ZnPb4Te2Se3 (Cm)

This crystal was built from CaPb4S5 (I4/m) by replacing S by Te, then replacing 60% of the Te by Se in an ordered pattern, then replacing Ca by Zn.

The geometry is from HSE06 (VASP, 450 eV cutoff) under symmetry constraints. Values from r2SCAN (VASP) and the machine-learned potential PET-OMat-S follow a separate relaxation.

Computing times, on virtual CPUs of a shared Intel Xeon server
Method | k-points | One run
HSE06 (VASP) | 2×2×2 | 5.5 min on 4 CPUs
r2SCAN (VASP) | 5×5×5 | 3.6 min on 12 CPUs
PET-OMat-S | n/a | under 1 s on 1 CPU
One run is the wall time to compute the 10-atom cell from scratch, at fixed geometry with those k-points, plus any analysis of its bands, orbitals and charges, which differs between methods. Semilocal runs correct the energies, forces and stresses of HSE06 (VASP) for a coarse k-mesh, and a single run's time leaves them out.

A machine-learned potential finds that this structure, once disturbed, distorts and gains at least 16 meV per atom. Spin-orbit coupling is left out of the properties listed below, though the crystal holds Pb and Te. The HSE06 k-mesh is coarse, which can put its gap about 0.1 eV off.

data_ZnPb4Te2Se3
_symmetry_space_group_name_H-M 'Cm'
_symmetry_Int_Tables_number 8
_cell_length_a 13.603
_cell_length_b 6.232
_cell_length_c 9.749
_cell_angle_alpha 90
_cell_angle_beta 132.44
_cell_angle_gamma 90
loop_
_atom_site_label
_atom_site_fract_x
_atom_site_fract_y
_atom_site_fract_z
Te1 0.4919 0 0.9832
Te2 0.0714 0 0.8178
Se1 0.9064 0 0.1608
Se2 0.2794 0 0.3822
Se3 0.676 0 0.5572
Zn1 0.0437 0 0.0733
Pb1 0.2022 0 0.5956
Pb2 0.7976 0 0.4075
Pb3 0.6284 0 0.8205
Pb4 0.4031 0 0.202

Property | Method and value
Band gap (eV) | HSE06 gives 0.99, r2SCAN gives 0.72
Formation energy (eV/atom) | HSE06 gives −0.500, r2SCAN gives −0.538, PET-OMat-S gives −0.444
Volume per atom (Å³) | HSE06 gives 30.50, r2SCAN gives 30.53, PET-OMat-S gives 31.14
Harmonic-mean electron mass (m_e) | r2SCAN gives 0.273

In HSE06 the gap is indirect; the valence edge is mainly Te p and Se p; the conduction edge is mainly Pb p and Zn s. PBEsol in the program VASP disagrees on the band gap, giving 0.27 eV.

At 0 K, PET-OMat-S finds it unstable, with imaginary vibration at the zone centre (down to 85i cm⁻¹).